Magnetic moments of YCo4Sb2 (P42/mnm)

The starting structure is that of YNi4P2 (P42/mnm), with Ni replaced by Co, and P replaced by Sb.

Method
VASP relaxed the atoms and the lattice in PBE, with PBE PAW potentials (Co, Y_sv, Sb), a 520 eV cutoff, Gaussian smearing of 0.1 eV and 4×4×7 k-points along the computed cell's own vectors. The spins are collinear and spin–orbit coupling is left out, so no moment has an orbital part. An atom's moment is the part within a sphere round it, so the atoms' moments needn't add up to the cell's. In a test, such moments on V to Ni lay typically 0.2 to 0.4 μB from measured ordered moments. In a test, a search of spin orders like the one below ended with antiparallel spins for three in four known antiferromagnets, and with parallel ones for seven in eight ferromagnets.

Computing times, on virtual CPUs of a shared server
Method | k-points | Work | Runs | Total CPU time
PBE (VASP) | 4×4×7 | 1 cell of 14 atoms, relaxed | 7 | 5.7 h
A total includes any relaxation, mostly from another method's geometry, and further runs for band edges, spin states, other properties or references, whose cells and meshes can differ.

The PBE formation energy is against the pure elements, each relaxed by the same method, and has no fitted corrections. In a test on known compounds, such values lay typically 0.05 eV per atom from measured enthalpies, and over 0.18 in one case of ten. It doesn't show whether the crystal is stable against other compounds.

Results
Net spin moment of the 14-atom cell: PBE gives 7.97 μB
Formation energy: PBE gives −0.232 eV/atom
Volume: PBE gives 16.34 Å³ per atom

In PBE the state given has parallel spins, and no gap or one of under 0.1 eV. Its spins started with sizes of 2.5 μB on Co. The crystal was first relaxed from a start with parallel spins, and two other patterns of signs were then tried at that geometry. The first state is the one given. The nearest other had antiparallel spins that cancel, and lay within 1 meV per atom of Co of it, above or below. So small a difference leaves the true order open. The relaxation kept the symmetry of the atoms and their starting spins. Any distortions of under 0.02 Å were then averaged out.

Structure
The crystal is tetragonal, P42/mnm (No. 136), with a = 7.589 Å, c = 3.971 Å. These and the sites are of the conventional cell, and the computed one has 14 atoms.

Element | Site | Position | Spin moment in PBE (μB)
Co | 8i | 0.0842, 0.6346, 0 | 1.04
Y | 2b | 0, 0, 1/2 | −0.03
Sb | 4f | 0.2192, 0.2192, 0 | −0.01